Relaxed structures: In2GeGa2Te5

In In2GeGa2Te5, one Ga atom in 6 (site 2 of 2) was replaced by Al or Pb. All runs used one cell of 30 atoms, in which the atoms and the lattice relaxed.

In2GeGa2Te5 (Cm), relaxed in r2SCAN:
{"group": "Cm", "cell": {"a": 7.433, "b": 4.277, "c": 17.752, "beta": 98.3}, "sites": [["Ga", "2a", 0.1021, 0.5, 0.8116], ["Ga", "2a", 0.4982, 0.5, 0.9938], ["Ge", "2a", 0.3961, 0, 0.1865], ["In", "2a", 0.2018, 0, 0.6077], ["In", "2a", 0.2998, 0.5, 0.3937], ["Te", "2a", 0.0011, 0.5, 0.5019], ["Te", "2a", 0.1015, 0, 0.3], ["Te", "2a", 0.2001, 0.5, 0.1021], ["Te", "2a", 0.299, 0, 0.9006], ["Te", "2a", 0.4004, 0.5, 0.7021]]}

In2GeGa2Te5 (Cm), relaxed in PBEsol:
{"group": "Cm", "cell": {"a": 7.319, "b": 4.219, "c": 17.412, "beta": 98.22}, "sites": [["Ga", "2a", 0.0005, 0, 0.0023], ["Ga", "2a", 0.3972, 0, 0.1887], ["Ge", "2a", 0.1035, 0.5, 0.8112], ["In", "2a", 0.2012, 0, 0.6068], ["In", "2a", 0.2979, 0.5, 0.3919], ["Te", "2a", 0.0975, 0, 0.2901], ["Te", "2a", 0.2005, 0.5, 0.0988], ["Te", "2a", 0.3013, 0, 0.9036], ["Te", "2a", 0.4018, 0.5, 0.7096], ["Te", "2a", 0.4987, 0, 0.4969]]}

In2GeGa2Te5 (Cm), relaxed in HSE06:
{"group": "Cm", "cell": {"a": 7.426, "b": 4.273, "c": 17.796, "beta": 98.18}, "sites": [["Ga", "2a", 0.0019, 0, 0.0068], ["Ga", "2a", 0.3975, 0, 0.189], ["Ge", "2a", 0.1036, 0.5, 0.8128], ["In", "2a", 0.2008, 0, 0.6059], ["In", "2a", 0.2981, 0.5, 0.3925], ["Te", "2a", 0.1007, 0, 0.3016], ["Te", "2a", 0.2011, 0.5, 0.1007], ["Te", "2a", 0.2988, 0, 0.8953], ["Te", "2a", 0.3983, 0.5, 0.6971], ["Te", "2a", 0.4992, 0, 0.4984]]}

Al substituting for Ga (site 2 of 2) in In2GeGa2Te5 (Cm), 1 in 6, relaxed in r2SCAN:
30
Lattice="0.0073 -7.4138 -0.01 -6.4242 -3.7006 0.01 2.1846 -1.2613 -17.5047" pbc="T T T"
Te -4.241 -7.427 -15.752
Te -2.105 -3.728 -15.752
Te 0.042 -7.434 -15.742
Ge -4.217 -9.892 -14.224
Ge -2.125 -6.183 -14.228
Ge 0.041 -2.516 -14.224
Te -2.088 -8.674 -12.301
Te -4.237 -4.964 -12.295
Te 0.051 -4.969 -12.301
In -4.238 -7.434 -10.618
In 0.052 -7.439 -10.623
In -2.098 -3.727 -10.618
Te -4.247 -9.894 -8.677
Te -2.116 -6.188 -8.688
Te 0.028 -2.49 -8.677
In -2.122 -8.647 -6.884
In -4.259 -4.951 -6.877
In 0.011 -4.953 -6.884
Te -4.207 -7.374 -5.121
Te -0.053 -7.379 -5.131
Te -2.135 -3.784 -5.121
Ga -4.285 -9.878 -3.318
Al -2.143 -6.172 -3.323
Ga -0.005 -2.464 -3.318
Te -2.142 -8.554 -1.828
Te -4.209 -4.979 -1.822
Te -0.08 -4.982 -1.828
Ga -0.047 -7.382 -0.054
Ga -4.231 -7.381 -0.048
Ga -2.141 -3.76 -0.048

Al substituting for Ga (site 2 of 2) in In2GeGa2Te5 (Cm), 1 in 6, relaxed in PBEsol:
30
Lattice="0.0047 -7.3019 -0.0027 -6.3259 -3.6469 0.0027 2.1212 -1.2247 -17.2693" pbc="T T T"
Te -4.207 -7.302 -15.632
Te 0.01 -7.305 -15.627
Te -2.101 -3.655 -15.632
Ge -4.197 -9.736 -13.997
Ge -2.103 -6.085 -14.002
Ge 0.012 -2.446 -13.997
Te -2.088 -8.522 -12.287
Te -4.211 -4.868 -12.283
Te 0.015 -4.879 -12.287
In -4.208 -7.306 -10.478
In 0.013 -7.307 -10.475
In -2.098 -3.652 -10.478
Te -4.201 -9.736 -8.569
Te -2.101 -6.086 -8.575
Te 0.01 -2.443 -8.569
In -2.098 -8.513 -6.783
In -4.203 -4.873 -6.781
In 0.003 -4.875 -6.783
Te -4.164 -7.275 -4.931
Te -0.04 -7.276 -4.933
Te -2.103 -3.705 -4.931
Ga -4.215 -9.734 -3.261
Al -2.103 -6.085 -3.289
Ga 0.001 -2.432 -3.261
Te -2.105 -8.45 -1.754
Te -4.158 -4.898 -1.755
Te -0.056 -4.901 -1.754
Ga -4.206 -7.292 -0.01
Ga -0.007 -7.295 -0.013
Ga -2.11 -3.66 -0.01

Al substituting for Ga (site 2 of 2) in In2GeGa2Te5 (Cm), 1 in 6, relaxed in HSE06:
30
Lattice="0.0079 -7.4046 -0.0101 -6.4165 -3.6955 0.0101 2.1827 -1.2602 -17.5431" pbc="T T T"
Te -4.232 -7.419 -15.727
Te 0.043 -7.425 -15.729
Te -2.1 -3.725 -15.727
Ge -2.114 -6.18 -14.25
Ge -4.218 -9.882 -14.248
Ge 0.04 -2.506 -14.248
Te -2.082 -8.665 -12.267
Te -4.229 -4.958 -12.262
Te 0.054 -4.964 -12.267
In -4.231 -7.424 -10.631
In 0.052 -7.43 -10.635
In -2.095 -3.725 -10.631
Te -4.241 -9.882 -8.701
Te -2.114 -6.18 -8.711
Te 0.029 -2.487 -8.701
In -2.119 -8.64 -6.903
In -4.262 -4.939 -6.893
In 0.014 -4.945 -6.903
Te -4.191 -7.361 -5.176
Te -0.056 -7.368 -5.188
Te -2.129 -3.79 -5.176
Ga -4.281 -9.863 -3.359
Ga -0.008 -2.462 -3.359
Al -2.146 -6.161 -3.333
Te -2.137 -8.534 -1.868
Te -4.194 -4.979 -1.863
Te -0.086 -4.982 -1.868
Ga -4.237 -7.375 -0.071
Ga -0.044 -7.375 -0.074
Ga -2.14 -3.743 -0.071

Pb substituting for Ga (site 2 of 2) in In2GeGa2Te5 (Cm), 1 in 6, relaxed in r2SCAN:
30
Lattice="-0.0002 -7.473 -0.0043 -6.4718 -3.7367 0.0043 2.1743 -1.2553 -17.8034" pbc="T T T"
Te -4.304 -7.483 -15.912
Te 0.019 -7.484 -15.899
Te -2.143 -3.741 -15.912
Ge -2.16 -6.226 -14.453
Ge -4.279 -9.961 -14.449
Ge 0.015 -2.523 -14.449
Te -2.146 -8.719 -12.449
Te -4.284 -5 -12.444
Te 0.006 -4.991 -12.449
In -4.314 -7.491 -10.815
In 0.032 -7.491 -10.824
In -2.142 -3.728 -10.815
Te -2.147 -6.234 -8.955
Te -4.303 -9.969 -8.939
Te 0.01 -2.498 -8.939
In -2.152 -8.68 -7.081
In -4.273 -5.006 -7.076
In -0.031 -5.006 -7.081
Te -4.352 -7.499 -5.444
Te 0.045 -7.499 -5.448
Te -2.153 -3.691 -5.444
Pb -2.157 -6.228 -3.384
Ga -4.317 -9.96 -3.317
Ga -0.005 -2.492 -3.317
Te -2.158 -8.821 -1.66
Te -4.406 -4.929 -1.663
Te 0.089 -4.93 -1.66
Ga -4.257 -7.436 -0.02
Ga -0.059 -7.439 -0.03
Ga -2.161 -3.805 -0.02

Pb substituting for Ga (site 2 of 2) in In2GeGa2Te5 (Cm), 1 in 6, relaxed in PBEsol:
30
Lattice="0.0009 -7.3864 -0.0069 -6.3972 -3.6924 0.0069 2.1607 -1.2475 -17.3636" pbc="T T T"
Ga -2.039 -8.591 -17.34
Ga 2.097 -8.597 -17.349
Ga 0.024 -5.017 -17.34
Te -4.242 -7.405 -15.591
Te 0.033 -7.405 -15.565
Te -2.104 -3.702 -15.591
Ge -4.211 -9.846 -14.062
Ge -2.135 -6.153 -14.073
Ge 0.025 -2.509 -14.062
Te -2.103 -8.623 -12.27
Te -4.217 -4.951 -12.262
Te 0.02 -4.946 -12.27
In -4.26 -7.413 -10.56
In 0.049 -7.414 -10.564
In -2.107 -3.683 -10.56
Te -4.247 -9.853 -8.706
Te -2.116 -6.164 -8.739
Te 0.013 -2.474 -8.706
In -2.127 -8.567 -6.889
In -4.217 -4.951 -6.885
In -0.04 -4.953 -6.889
Te -4.334 -7.423 -5.196
Te 0.072 -7.427 -5.202
Te -2.135 -3.614 -5.196
Ga -4.262 -9.843 -3.266
Pb -2.131 -6.156 -3.281
Ga -0.003 -2.467 -3.266
Te -2.131 -8.748 -1.607
Te -4.38 -4.857 -1.608
Te 0.114 -4.86 -1.607

Pb substituting for Ga (site 2 of 2) in In2GeGa2Te5 (Cm), 1 in 6, relaxed in HSE06:
30
Lattice="-0.0044 -7.4612 -0.0017 -6.4594 -3.7344 0.0017 2.1581 -1.246 -17.8477" pbc="T T T"
Te -4.304 -7.47 -15.913
Te 0.009 -7.469 -15.886
Te -2.147 -3.733 -15.913
Ge -4.287 -9.94 -14.465
Ge -2.17 -6.211 -14.473
Ge 0.001 -2.513 -14.465
Te -2.153 -8.7 -12.44
Te -4.287 -4.989 -12.439
Te -0.006 -4.981 -12.44
In -4.322 -7.474 -10.839
In 0.016 -7.473 -10.844
In -2.152 -3.715 -10.839
Te -4.305 -9.953 -8.969
Te -2.152 -6.221 -8.987
Te 0.003 -2.491 -8.969
In -2.155 -8.668 -7.112
In -4.27 -4.999 -7.107
In -0.034 -4.996 -7.112
Te -4.34 -7.487 -5.51
Te 0.036 -7.484 -5.511
Te -2.15 -3.694 -5.51
Ga -4.314 -9.945 -3.351
Pb -2.157 -6.218 -3.384
Ga -0.008 -2.487 -3.351
Te -2.155 -8.805 -1.683
Te -4.395 -4.927 -1.689
Te 0.083 -4.927 -1.683
Ga -4.251 -7.421 -0.018
Ga -0.068 -7.425 -0.027
Ga -2.163 -3.804 -0.018
